Relaxed structures from a DFT study of Ge on Ta's site in Ta3N5 (Cmcm)

They can include metastable forms and reference structures, such as a clean host or a free molecule. Learned potentials proposed many of the starting structures, and made any amorphous part.

A periodic cell (GeN50Ta29, charge -1), relaxed in r2SCAN:
80
Lattice="0 -10.2616 0 0 0 10.2984 -9.6807 -5.1308 0" pbc="T T T"
Ta -3.885 -11.651 0.632
Ta -7.797 -11.637 0.62
N -0.001 -7.053 0.624
Ta -9.674 -6.469 0.632
Ta -5.786 -6.517 0.636
Ta -1.881 -6.505 0.614
N -5.835 -12.235 0.797
N -7.737 -7.093 0.759
N -3.844 -7.109 0.789
N -1.938 -1.956 0.762
N -7.766 -9.774 1.227
N -3.861 -9.793 1.225
N -0.006 -9.736 1.198
N -5.817 -4.66 1.226
N -1.925 -4.643 1.225
Ta -5.898 -13.386 2.569
N -7.874 -12.792 2.563
Ge -0.006 -8.451 2.586
Ta -3.804 -8.258 2.57
Ta -7.747 -8.239 2.574
N -1.812 -7.652 2.572
N -5.792 -7.582 2.57
N -9.678 -7.523 2.573
Ta -1.954 -3.11 2.569
N -3.885 -2.459 2.573
N -7.759 -9.774 3.92
N -3.864 -9.792 3.92
N -5.812 -4.661 3.921
N -1.912 -4.642 3.921
N -0.001 -9.746 3.956
N -5.84 -12.235 4.344
N -7.737 -7.096 4.384
N -3.843 -7.108 4.351
N -1.941 -1.956 4.38
N -9.679 -12.202 4.496
Ta -7.793 -11.634 4.536
Ta -3.887 -11.65 4.513
Ta -9.679 -6.475 4.524
Ta -5.786 -6.517 4.511
Ta -1.881 -6.506 4.526
Ta -9.679 -13.992 5.785
Ta -7.743 -8.882 5.757
Ta -3.869 -8.899 5.752
Ta -5.811 -3.768 5.754
Ta -1.936 -3.757 5.755
N -7.728 -13.422 5.933
N -9.679 -8.272 5.9
N -5.799 -8.286 5.899
N -1.946 -8.289 5.933
N -3.875 -3.153 5.895
N -7.725 -10.731 6.369
N -3.886 -10.747 6.366
N -5.792 -5.615 6.365
N -1.961 -5.6 6.371
N -0.001 -0.47 6.375
N -5.79 -12.959 7.723
N -9.676 -12.909 7.721
Ta -7.713 -12.262 7.728
Ta -3.863 -12.27 7.723
N -7.741 -7.824 7.722
N -3.882 -7.828 7.722
Ta -9.669 -7.131 7.727
Ta -5.791 -7.142 7.723
Ta -1.941 -7.131 7.721
N -1.934 -2.691 7.722
N -7.711 -10.731 9.07
N -3.886 -10.747 9.076
N -9.676 -5.598 9.075
N -5.788 -5.616 9.075
N -1.959 -5.597 9.07
N -7.728 -13.423 9.514
N -9.68 -8.274 9.544
N -5.802 -8.286 9.547
N -1.949 -8.292 9.509
N -3.875 -3.153 9.55
Ta -7.746 -8.885 9.687
Ta -3.873 -8.898 9.689
Ta -0.005 -8.857 9.664
Ta -5.813 -3.769 9.687
Ta -1.939 -3.752 9.685

A periodic cell (GeN50Ta29, charge +1), relaxed in r2SCAN:
80
Lattice="0 -10.2616 0 0 0 10.2984 -9.6807 -5.1308 0" pbc="T T T"
Ta -1.853 -6.429 0.503
Ta -7.814 -11.654 0.597
Ta -3.905 -11.659 0.627
N -0.018 -7.063 0.565
Ta -9.669 -6.507 0.588
Ta -5.786 -6.508 0.596
N -1.949 -1.957 0.735
N -5.842 -12.261 0.768
N -7.725 -7.084 0.764
N -3.759 -7.089 0.978
N -9.662 -14.895 1.156
N -7.845 -9.796 1.202
N -3.908 -9.806 1.216
N -5.814 -4.674 1.227
N -1.893 -4.618 1.224
N -5.902 -7.726 2.546
Ge -9.398 -13.791 2.558
N -7.807 -12.788 2.562
Ta -7.856 -8.312 2.557
Ta -4.121 -8.293 2.573
Ta -5.845 -3.14 2.562
Ta -1.976 -3.102 2.569
N -3.89 -2.42 2.564
N -0.036 -2.387 2.567
N -0.952 -7.393 3.142
N -7.751 -9.793 3.922
N -3.863 -9.796 3.939
N -5.828 -4.661 3.926
N -2.059 -4.591 3.939
N -9.531 -14.904 4.017
N -3.887 -7.097 4.242
N -5.847 -12.226 4.344
N -0.096 -6.979 4.309
N -7.743 -7.11 4.362
N -1.946 -1.943 4.395
Ta -7.792 -11.662 4.522
Ta -3.893 -11.645 4.516
Ta -9.675 -6.508 4.54
Ta -5.845 -6.496 4.57
Ta -2.032 -6.422 4.572
Ta -7.744 -8.901 5.749
Ta -3.872 -8.929 5.763
Ta -0.022 -8.911 5.831
Ta -5.832 -3.743 5.756
Ta -1.945 -3.701 5.775
N -7.766 -13.398 5.897
N -9.672 -8.262 5.894
N -5.802 -8.284 5.896
N -1.958 -8.28 5.914
N -3.896 -3.139 5.903
N -7.813 -10.747 6.353
N -3.904 -10.746 6.381
N -5.82 -5.609 6.37
N -1.927 -5.568 6.398
N -0.053 -0.483 6.396
N -5.815 -12.969 7.713
Ta -7.731 -12.26 7.716
Ta -3.882 -12.278 7.722
N -7.73 -7.838 7.729
N -3.884 -7.825 7.712
N -0.011 -7.793 7.707
Ta -5.782 -7.153 7.728
Ta -9.659 -7.145 7.736
Ta -1.958 -7.136 7.688
N -1.939 -2.692 7.728
N -7.665 -10.734 9.054
N -3.88 -10.742 9.062
N -5.756 -5.626 9.083
N -1.976 -5.572 9.061
N -0.018 -0.478 9.059
N -7.745 -13.437 9.497
N -9.668 -8.27 9.547
N -1.965 -8.275 9.497
N -3.891 -3.145 9.536
Ta -0.022 -8.856 9.63
N -5.775 -8.277 9.568
Ta -7.723 -8.891 9.664
Ta -3.856 -8.93 9.688
Ta -5.827 -3.754 9.685
Ta -1.948 -3.692 9.687

A periodic cell (GeN50Ta29, charge +3), relaxed in r2SCAN:
80
Lattice="0 -10.2616 0 0 0 10.2984 -9.6807 -5.1308 0" pbc="T T T"
Ta -7.701 -11.652 0.646
Ta -3.875 -11.633 0.646
Ta -9.677 -6.824 0.559
Ta -5.798 -6.505 0.641
Ta -1.974 -6.521 0.651
N -5.809 -12.236 0.763
N -0.001 -7.231 0.839
N -7.722 -7.124 0.774
N -3.871 -7.112 0.756
N -1.958 -1.996 0.768
N -7.726 -9.789 1.212
N -3.849 -9.782 1.243
N -5.828 -4.651 1.241
N -1.957 -4.657 1.214
N -0.009 -9.993 1.371
N -7.735 -12.61 2.613
N -0.013 -9.733 2.6
Ta -7.702 -8.281 2.581
Ta -3.856 -8.248 2.595
N -5.781 -7.564 2.582
N -1.953 -7.461 2.612
Ta -1.994 -3.152 2.581
Ta -5.841 -3.117 2.596
N -0.002 -2.513 2.561
N -3.9 -2.441 2.581
Ge -0.003 -7.814 2.65
N -7.722 -9.785 3.95
N -3.855 -9.765 3.943
N -5.822 -4.633 3.946
N -1.952 -4.654 3.951
N -7.725 -7.079 4.345
N -1.954 -1.95 4.35
N -5.799 -12.221 4.418
N -0.001 -7.255 4.448
N -3.881 -7.097 4.422
Ta -3.867 -11.616 4.53
Ta -9.677 -6.724 4.548
Ta -5.807 -6.486 4.534
Ta -7.686 -11.642 4.559
Ta -1.993 -6.511 4.555
Ta -7.709 -8.907 5.784
Ta -3.887 -8.891 5.785
N -9.676 -8.214 5.825
Ta -5.795 -3.762 5.787
Ta -1.978 -3.771 5.782
N -5.818 -8.289 5.927
N -3.861 -3.16 5.926
N -7.718 -13.407 5.952
Ta -0.001 -8.708 6.026
N -1.958 -8.271 5.95
N 0 -0.382 6.138
N -7.751 -10.729 6.41
N -3.868 -10.739 6.379
N -5.802 -5.608 6.382
N -1.939 -5.596 6.411
N -5.776 -12.923 7.742
Ta -3.829 -12.243 7.735
N -7.786 -7.775 7.709
N -3.894 -7.8 7.745
Ta -5.827 -7.117 7.734
Ta -9.667 -7.011 7.719
N -1.885 -2.643 7.707
Ta -7.639 -12.253 7.76
N 0 -7.834 7.79
Ta -2.019 -7.115 7.757
N -7.74 -10.759 9.09
N -3.871 -10.748 9.095
N -5.808 -5.616 9.091
N -1.936 -5.628 9.091
N -9.675 -5.607 9.156
N -7.745 -13.435 9.549
N -9.678 -8.31 9.484
N -5.813 -8.304 9.531
N -3.868 -3.179 9.529
N -1.931 -8.307 9.553
Ta -7.71 -8.924 9.667
Ta -3.883 -8.905 9.702
Ta -0.004 -8.832 9.674
Ta -5.8 -3.778 9.706
Ta -1.979 -3.789 9.67

A periodic cell (GeN50Ta29, charge +2, atomic moments summing to 0.7 μB), relaxed in r2SCAN:
80
Lattice="0 -10.2616 0 0 0 10.2984 -9.6807 -5.1308 0" pbc="T T T"
Ta -1.868 -6.428 0.481
Ta -7.818 -11.656 0.59
Ta -3.916 -11.661 0.621
N -0.034 -7.083 0.631
Ta -9.67 -6.527 0.582
Ta -5.788 -6.511 0.592
N -1.954 -1.97 0.732
N -5.85 -12.261 0.769
N -7.727 -7.096 0.758
N -3.76 -7.089 0.973
N -9.644 -14.919 1.16
N -7.845 -9.801 1.205
N -3.915 -9.807 1.212
N -5.819 -4.676 1.224
N -1.902 -4.627 1.224
Ta -7.851 -8.314 2.55
N -5.907 -7.722 2.544
Ge -9.318 -13.839 2.551
N -7.779 -12.79 2.592
Ta -4.132 -8.294 2.565
Ta -5.823 -3.152 2.56
Ta -1.98 -3.098 2.557
N -3.888 -2.412 2.565
N -0.036 -2.381 2.574
N -0.859 -7.397 3.177
N -7.749 -9.789 3.921
N -3.839 -9.786 3.938
N -5.824 -4.658 3.929
N -2.065 -4.586 3.937
N -9.542 -14.896 4.038
N -3.89 -7.095 4.234
N -0.131 -6.848 4.2
N -5.832 -12.215 4.353
N -7.743 -7.111 4.362
N -1.946 -1.952 4.394
Ta -7.732 -11.647 4.505
Ta -3.881 -11.63 4.518
Ta -9.668 -6.53 4.522
Ta -5.845 -6.496 4.569
Ta -2.075 -6.367 4.625
Ta -7.74 -8.894 5.761
Ta -3.863 -8.923 5.768
Ta -5.843 -3.747 5.759
Ta -1.959 -3.663 5.788
N -7.788 -13.391 5.871
Ta -0.025 -8.969 5.87
N -9.673 -8.251 5.894
N -5.797 -8.286 5.888
N -1.931 -8.253 5.889
N -3.907 -3.128 5.904
N -7.801 -10.747 6.348
N -3.887 -10.739 6.382
N -5.83 -5.611 6.371
N -1.981 -5.544 6.412
N -0.052 -0.503 6.416
N -5.83 -12.972 7.708
Ta -7.746 -12.26 7.707
Ta -3.899 -12.279 7.723
N -7.727 -7.85 7.727
N -3.877 -7.827 7.699
N -0.012 -7.807 7.714
Ta -5.78 -7.156 7.727
Ta -1.955 -7.141 7.695
N -1.946 -2.7 7.728
Ta -9.658 -7.164 7.751
N -1.958 -5.571 9.047
N -7.69 -10.742 9.058
N -3.887 -10.745 9.06
N -5.762 -5.628 9.081
N -0.029 -0.484 9.062
N -7.758 -13.434 9.504
N -9.67 -8.281 9.548
N -1.965 -8.275 9.491
N -3.9 -3.148 9.531
Ta -0.025 -8.866 9.641
N -5.774 -8.282 9.561
Ta -7.72 -8.898 9.666
Ta -3.858 -8.936 9.688
Ta -5.837 -3.756 9.681
Ta -1.957 -3.692 9.683

A periodic cell (GeN50Ta29, charge -3), relaxed in r2SCAN:
80
Lattice="0 -10.2616 0 0 0 10.2984 -9.6807 -5.1308 0" pbc="T T T"
Ta -3.866 -11.629 0.617
Ta -9.677 -6.469 0.6
Ta -5.809 -6.501 0.628
N -5.788 -12.233 0.741
Ta -7.764 -11.658 0.658
N -3.891 -7.118 0.726
N -0.002 -7.073 0.745
Ta -1.905 -6.529 0.652
N -7.747 -7.096 0.755
N -1.927 -1.959 0.754
N -7.727 -9.781 1.232
N -3.866 -9.778 1.223
N -0.011 -9.767 1.167
N -5.81 -4.646 1.222
N -1.957 -4.649 1.228
N -7.689 -12.647 2.575
Ge -0.01 -8.347 2.568
Ta -7.768 -8.245 2.575
Ta -3.872 -8.22 2.572
N -9.68 -7.621 2.57
N -5.821 -7.511 2.573
N -2 -7.519 2.572
Ta -5.815 -3.082 2.572
Ta -1.929 -3.115 2.57
N -3.856 -2.407 2.57
N -7.724 -9.778 3.92
N -3.87 -9.777 3.922
N -5.807 -4.643 3.923
N -1.95 -4.647 3.921
N -0.01 -9.761 3.975
N -5.787 -12.235 4.4
N -7.75 -7.094 4.387
N -3.893 -7.114 4.414
N -0.002 -7.061 4.413
N -1.931 -1.956 4.384
Ta -7.767 -11.658 4.487
Ta -3.867 -11.628 4.536
Ta -5.814 -6.496 4.52
Ta -1.907 -6.523 4.494
Ta -0.002 -1.331 4.552
Ta -0.001 -8.902 5.749
Ta -7.751 -8.911 5.758
Ta -3.876 -8.88 5.756
Ta -5.806 -3.759 5.764
Ta -1.932 -3.776 5.756
N -7.73 -13.427 5.909
N -9.679 -8.316 5.896
N -5.815 -8.293 5.913
N -1.941 -8.301 5.92
N -3.861 -3.159 5.911
N -7.723 -10.743 6.376
N -3.877 -10.74 6.376
N -9.672 -5.627 6.407
N -5.807 -5.611 6.375
N -1.963 -5.612 6.372
N -5.791 -12.968 7.721
N -9.671 -12.859 7.718
Ta -7.74 -12.259 7.721
Ta -3.854 -12.281 7.725
N -7.74 -7.837 7.721
N -3.881 -7.828 7.722
Ta -9.664 -7.168 7.734
Ta -5.804 -7.156 7.723
Ta -1.91 -7.134 7.72
N -1.937 -2.711 7.724
N -9.655 -5.626 9.027
N -7.725 -10.745 9.074
N -3.872 -10.743 9.068
N -5.809 -5.613 9.067
N -1.95 -5.615 9.072
N -7.732 -13.426 9.536
N -5.815 -8.298 9.529
N -1.938 -8.304 9.522
N -3.865 -3.167 9.535
N 0.001 -3.2 9.536
Ta -7.751 -8.914 9.691
Ta -3.876 -8.879 9.681
Ta 0 -8.904 9.694
Ta -5.809 -3.762 9.677
Ta -1.939 -3.783 9.686

A periodic cell (GeN50Ta29, charge -2, atomic moments summing to 0.8 μB), relaxed in r2SCAN:
80
Lattice="0 -10.2616 0 0 0 10.2984 -9.6807 -5.1308 0" pbc="T T T"
Ta -7.767 -11.653 0.647
Ta -3.871 -11.635 0.62
Ta -9.677 -6.466 0.623
Ta -5.802 -6.506 0.63
Ta -1.902 -6.525 0.644
N -5.805 -12.232 0.762
N -7.745 -7.096 0.756
N -3.873 -7.111 0.75
N -0.001 -7.09 0.768
N -1.931 -1.958 0.757
N -7.738 -9.779 1.23
N -3.87 -9.784 1.222
N -0.006 -9.752 1.2
N -5.808 -4.652 1.221
N -1.947 -4.648 1.227
N -7.751 -12.723 2.574
Ge -0.007 -8.355 2.569
Ta -7.758 -8.242 2.574
Ta -3.851 -8.244 2.572
N -9.679 -7.571 2.57
N -1.938 -7.593 2.573
N -5.813 -7.536 2.572
Ta -5.84 -3.108 2.572
Ta -1.942 -3.113 2.57
N -3.866 -2.426 2.57
N -7.734 -9.777 3.92
N -3.873 -9.784 3.924
N -0.004 -9.748 3.944
N -5.802 -4.65 3.924
N -1.94 -4.646 3.92
N -5.805 -12.234 4.381
N -7.747 -7.094 4.385
N -3.876 -7.11 4.391
N -0.002 -7.081 4.385
N -1.933 -1.956 4.381
Ta -7.771 -11.654 4.498
Ta -3.873 -11.635 4.529
Ta -5.806 -6.502 4.519
Ta -1.905 -6.521 4.502
Ta -0.001 -1.33 4.529
Ta -7.751 -8.902 5.756
Ta -3.873 -8.885 5.757
Ta 0 -8.884 5.751
Ta -5.809 -3.761 5.762
Ta -1.931 -3.769 5.754
N -7.734 -13.419 5.91
N -9.679 -8.291 5.899
N -5.81 -8.292 5.91
N -1.939 -8.289 5.917
N -3.865 -3.16 5.908
N -7.742 -10.741 6.37
N -3.875 -10.742 6.372
N -9.678 -5.607 6.383
N -5.809 -5.612 6.373
N -1.944 -5.61 6.369
N -5.797 -12.963 7.721
N -9.673 -12.898 7.72
Ta -7.737 -12.26 7.722
Ta -3.855 -12.277 7.724
N -7.742 -7.827 7.722
N -3.876 -7.826 7.723
Ta -9.666 -7.148 7.73
Ta -5.802 -7.15 7.724
Ta -1.916 -7.133 7.721
N -1.934 -2.699 7.723
N -7.74 -10.743 9.077
N -3.87 -10.743 9.07
N -9.665 -5.608 9.054
N -5.807 -5.614 9.07
N -1.933 -5.612 9.076
N -7.735 -13.419 9.534
N -5.81 -8.296 9.534
N -1.937 -8.292 9.527
N -3.869 -3.165 9.537
N 0.001 -3.17 9.537
Ta -7.751 -8.902 9.691
Ta -3.874 -8.885 9.682
Ta -0.001 -8.887 9.691
Ta -5.812 -3.763 9.679
Ta -1.936 -3.772 9.688

A periodic cell (GeN50Ta29, charge -1), relaxed in r2SCAN:
80
Lattice="0 -10.2616 0 0 0 10.2984 -9.6807 -5.1308 0" pbc="T T T"
Ta -7.743 -11.63 0.63
Ta -3.873 -11.633 0.605
Ta -9.677 -6.489 0.622
Ta -5.8 -6.506 0.607
Ta -1.926 -6.504 0.632
N -9.679 -12.224 0.755
N -5.805 -12.234 0.756
N -7.743 -7.099 0.757
N -3.874 -7.105 0.754
N -1.94 -1.968 0.758
N -7.733 -9.775 1.228
N -3.879 -9.784 1.218
N -5.807 -4.653 1.217
N -1.949 -4.645 1.226
N -0.003 -9.786 1.253
N -7.735 -12.702 2.558
Ta -3.877 -8.253 2.575
Ta -0.012 -8.255 2.611
Ta -7.743 -8.242 2.578
N -5.801 -7.561 2.569
N -1.949 -7.573 2.559
Ta -5.827 -3.121 2.581
Ta -1.958 -3.112 2.581
N -3.882 -2.43 2.572
N -0.001 -2.425 2.586
N -7.71 -9.767 3.925
N -3.863 -9.792 3.921
N -5.815 -4.659 3.92
N -1.965 -4.635 3.925
N -9.678 -14.849 4.004
N -0.001 -6.95 4.263
N -5.827 -12.255 4.401
N -7.731 -7.093 4.378
N -3.856 -7.122 4.395
N -1.947 -1.964 4.381
Ta -7.782 -11.632 4.53
Ta -3.883 -11.646 4.529
Ta -9.676 -6.493 4.511
Ta -5.79 -6.51 4.535
Ta -1.896 -6.5 4.532
Ge -0.001 -9.008 5.821
Ta -7.726 -8.889 5.763
Ta -3.795 -8.894 5.76
Ta -5.884 -3.761 5.766
Ta -1.951 -3.759 5.764
N -7.859 -13.441 5.897
N -9.676 -8.268 5.88
N -5.776 -8.307 5.909
N -1.818 -8.307 5.895
N -3.896 -3.179 5.907
N -7.737 -10.739 6.373
N -3.835 -10.749 6.368
N -5.836 -5.617 6.372
N -1.942 -5.61 6.375
N 0.001 -0.51 6.391
N -5.837 -12.96 7.69
Ta -7.767 -12.274 7.73
Ta -3.87 -12.294 7.704
N -7.735 -7.836 7.722
N -3.839 -7.838 7.701
Ta -5.79 -7.164 7.708
Ta -9.673 -7.115 7.694
Ta -1.893 -7.144 7.737
N -1.937 -2.698 7.716
N -9.679 -12.959 7.793
N -7.764 -10.742 9.075
N -3.879 -10.75 9.061
N -9.675 -5.609 9.087
N -5.796 -5.618 9.062
N -1.918 -5.61 9.078
N -5.802 -8.293 9.525
N -3.878 -3.163 9.52
N 0 -3.165 9.546
N -7.735 -13.423 9.552
N -1.942 -8.294 9.555
Ta -7.758 -8.887 9.673
Ta -3.872 -8.897 9.673
Ta -0.002 -8.879 9.678
Ta -5.815 -3.768 9.68
Ta -1.931 -3.755 9.678

A periodic cell (GeN50Ta29, charge +1), relaxed in r2SCAN:
80
Lattice="0 -10.2616 0 0 0 10.2984 -9.6807 -5.1308 0" pbc="T T T"
Ta -7.744 -11.669 0.646
Ta -3.887 -11.641 0.64
Ta -5.784 -6.515 0.642
Ta -1.925 -6.535 0.645
N 0.001 -7.158 0.741
Ta -9.674 -6.53 0.659
N -5.821 -12.254 0.766
N -7.735 -7.113 0.755
N -3.856 -7.121 0.767
N -1.944 -1.979 0.756
N -9.678 -14.937 1.179
N -7.726 -9.813 1.241
N -3.849 -9.794 1.243
N -5.828 -4.665 1.241
N -1.959 -4.677 1.241
N 0 -2.482 2.5
N -7.758 -12.665 2.587
Ta -7.69 -8.284 2.553
Ta -3.855 -8.262 2.589
Ta -0.009 -8.299 2.596
N -5.779 -7.598 2.562
N -1.923 -7.522 2.59
Ta -5.846 -3.134 2.593
Ta -2.005 -3.148 2.553
N -3.904 -2.462 2.566
N -0.008 -9.901 3.799
N -7.768 -9.791 3.94
N -3.853 -9.787 3.94
N -5.829 -4.657 3.942
N -1.903 -4.657 3.939
N -7.708 -7.159 4.343
N -1.969 -2.025 4.347
N -5.808 -12.229 4.399
N -3.873 -7.1 4.398
Ta -9.675 -6.688 4.382
Ta -3.863 -11.643 4.547
N -0.003 -7.205 4.475
Ta -1.961 -6.5 4.549
Ta -7.717 -11.634 4.559
Ta -5.81 -6.509 4.555
N -0.02 -10.102 5.232
Ta -7.725 -8.867 5.775
Ta -3.83 -8.901 5.774
Ta -5.846 -3.768 5.781
Ta -1.952 -3.736 5.771
N -5.802 -8.297 5.93
N -3.87 -3.171 5.926
N -7.721 -13.376 5.964
Ge -0.001 -8.436 5.951
N -1.96 -8.24 5.971
N -9.674 -8.105 5.956
N -3.835 -10.756 6.383
N -7.755 -10.709 6.393
N -5.84 -5.625 6.387
N -1.934 -5.575 6.392
N -5.782 -12.953 7.745
N -9.68 -12.913 7.719
Ta -7.66 -12.25 7.748
Ta -3.858 -12.276 7.737
Ta -5.804 -7.149 7.741
Ta -2.006 -7.115 7.746
N -7.725 -7.86 7.774
N -3.892 -7.819 7.76
N -1.947 -2.713 7.767
Ta -9.675 -7.299 7.936
N -9.678 -5.64 8.953
N -7.685 -10.75 9.095
N -3.876 -10.758 9.092
N -5.806 -5.629 9.093
N -1.984 -5.616 9.096
N -7.75 -13.433 9.524
N -1.926 -8.3 9.527
N -9.679 -8.36 9.568
N -5.782 -8.311 9.57
N -3.896 -3.18 9.562
Ta -7.668 -8.923 9.703
Ta -3.856 -8.909 9.698
Ta -0.002 -8.893 9.651
Ta -5.827 -3.78 9.701
Ta -2.015 -3.79 9.71

A periodic cell (GeN50Ta29, charge +3), relaxed in r2SCAN:
80
Lattice="0 -10.2616 0 0 0 10.2984 -9.6807 -5.1308 0" pbc="T T T"
Ta -9.676 -6.731 0.55
Ta -7.714 -11.629 0.599
Ta -3.871 -11.609 0.636
Ta -5.798 -6.484 0.626
Ta -1.955 -6.498 0.605
N -9.68 -12.367 0.675
N -5.81 -12.215 0.762
N -7.729 -7.071 0.805
N -3.866 -7.089 0.763
N -1.95 -1.946 0.798
N -7.758 -9.78 1.204
N -3.862 -9.758 1.235
N -5.819 -4.628 1.232
N -1.924 -4.646 1.204
N -0.004 -10.032 1.897
N -7.765 -12.606 2.587
Ta -7.745 -8.278 2.583
Ta -3.888 -8.222 2.581
Ta -0.001 -8.053 2.595
N -5.785 -7.583 2.582
N -1.913 -7.447 2.584
Ta -5.809 -3.097 2.583
Ta -1.953 -3.149 2.579
N -3.897 -2.451 2.584
N -0.002 -2.532 2.566
N -0.007 -10.039 3.167
N -3.845 -9.767 3.92
N -5.822 -4.637 3.926
N -7.808 -9.793 3.952
N -1.861 -4.658 3.952
N -7.73 -7.079 4.346
N -5.824 -12.22 4.412
N -3.855 -7.096 4.407
N -1.949 -1.952 4.353
Ta -3.873 -11.62 4.52
N -0.003 -7.339 4.547
Ta -5.8 -6.493 4.53
Ta -7.723 -11.651 4.577
Ta -9.679 -6.672 4.602
Ta -1.953 -6.517 4.567
Ta -7.709 -8.889 5.775
Ta -3.846 -8.899 5.762
Ta -5.825 -3.764 5.765
Ta -1.97 -3.756 5.774
N -5.816 -8.28 5.914
N -9.674 -8.186 5.898
N -3.857 -3.155 5.913
Ge -9.68 -13.838 6
N -7.751 -13.441 5.97
N -1.924 -8.309 5.971
N -9.679 -5.457 6.187
N -7.693 -10.721 6.395
N -3.863 -10.738 6.364
N -5.811 -5.605 6.369
N -2.009 -5.589 6.393
N -5.752 -12.913 7.719
Ta -7.601 -12.249 7.715
Ta -3.817 -12.23 7.721
N -7.798 -7.756 7.725
N -3.921 -7.796 7.727
N -0.002 -7.799 7.693
Ta -5.843 -7.106 7.717
Ta -2.065 -7.113 7.715
Ta -9.669 -6.941 7.703
N -1.871 -2.617 7.723
N -7.736 -10.725 9.068
N -3.874 -10.731 9.087
N -5.789 -5.601 9.083
N -1.937 -5.592 9.068
N -9.678 -5.513 9.229
Ta -0.003 -8.7 9.426
N -7.71 -13.413 9.512
N -5.826 -8.275 9.539
N -1.965 -8.278 9.516
N -9.676 -8.226 9.541
N -3.854 -3.151 9.535
Ta -7.721 -8.894 9.662
Ta -3.896 -8.885 9.69
Ta -5.786 -3.76 9.691
Ta -1.966 -3.76 9.661

A periodic cell (GeN50Ta29, atomic moments summing to 0.7 μB), relaxed in r2SCAN:
80
Lattice="0 -10.2616 0 0 0 10.2984 -9.6807 -5.1308 0" pbc="T T T"
Ta -7.747 -11.633 0.629
Ta -3.88 -11.633 0.607
Ta -5.802 -6.505 0.608
Ta -1.929 -6.504 0.629
Ta 0 -1.369 0.625
N -5.812 -12.234 0.755
N -7.745 -7.102 0.755
N -3.875 -7.106 0.753
N -0.003 -7.103 0.756
N -1.944 -1.972 0.754
N -7.745 -9.775 1.225
N -3.882 -9.784 1.214
N -5.812 -4.651 1.216
N -1.943 -4.645 1.226
N -0.007 -9.789 1.253
N -7.742 -12.698 2.562
Ta -3.879 -8.253 2.57
Ta -0.012 -8.256 2.611
Ta -7.741 -8.24 2.573
N -5.805 -7.562 2.566
N -1.95 -7.563 2.56
Ta -5.826 -3.121 2.578
Ta -1.958 -3.111 2.572
N -3.884 -2.429 2.571
N -0.004 -2.415 2.583
N -7.716 -9.767 3.924
N -3.858 -9.79 3.915
N -5.812 -4.657 3.919
N -1.946 -4.633 3.922
N -0.004 -9.713 4.008
N -0.006 -6.964 4.279
N -5.827 -12.254 4.399
N -7.739 -7.092 4.376
N -3.864 -7.123 4.391
N -1.949 -1.967 4.381
Ta -7.778 -11.631 4.525
Ta -3.884 -11.64 4.522
Ta -5.798 -6.508 4.531
Ta -1.914 -6.497 4.521
Ta -0.001 -1.355 4.512
Ta -7.729 -8.888 5.771
Ta -3.804 -8.897 5.76
Ta -5.884 -3.76 5.764
Ta -1.952 -3.754 5.773
N -7.853 -13.441 5.893
Ge -0.001 -8.99 5.862
N -9.679 -8.263 5.883
N -5.78 -8.305 5.907
N -1.826 -8.301 5.886
N -3.896 -3.177 5.905
N -7.748 -10.74 6.373
N -3.841 -10.75 6.366
N -5.844 -5.616 6.368
N -1.961 -5.611 6.371
N -0.009 -0.501 6.398
N -5.84 -12.956 7.691
Ta -7.764 -12.276 7.73
Ta -3.878 -12.291 7.708
N -7.738 -7.838 7.719
N -3.842 -7.837 7.696
Ta -5.794 -7.16 7.708
Ta -9.677 -7.115 7.699
Ta -1.907 -7.143 7.735
N -1.94 -2.701 7.717
N -0.003 -7.856 7.762
N -7.771 -10.743 9.073
N -3.88 -10.749 9.061
N -9.678 -5.607 9.085
N -5.8 -5.617 9.061
N -1.911 -5.611 9.073
N -7.741 -13.419 9.547
N -5.804 -8.291 9.522
N -3.88 -3.166 9.518
N -0.001 -3.157 9.541
N -1.942 -8.287 9.55
Ta -7.756 -8.886 9.67
Ta -3.873 -8.895 9.669
Ta -0.004 -8.878 9.678
Ta -5.817 -3.768 9.677
Ta -1.937 -3.755 9.675
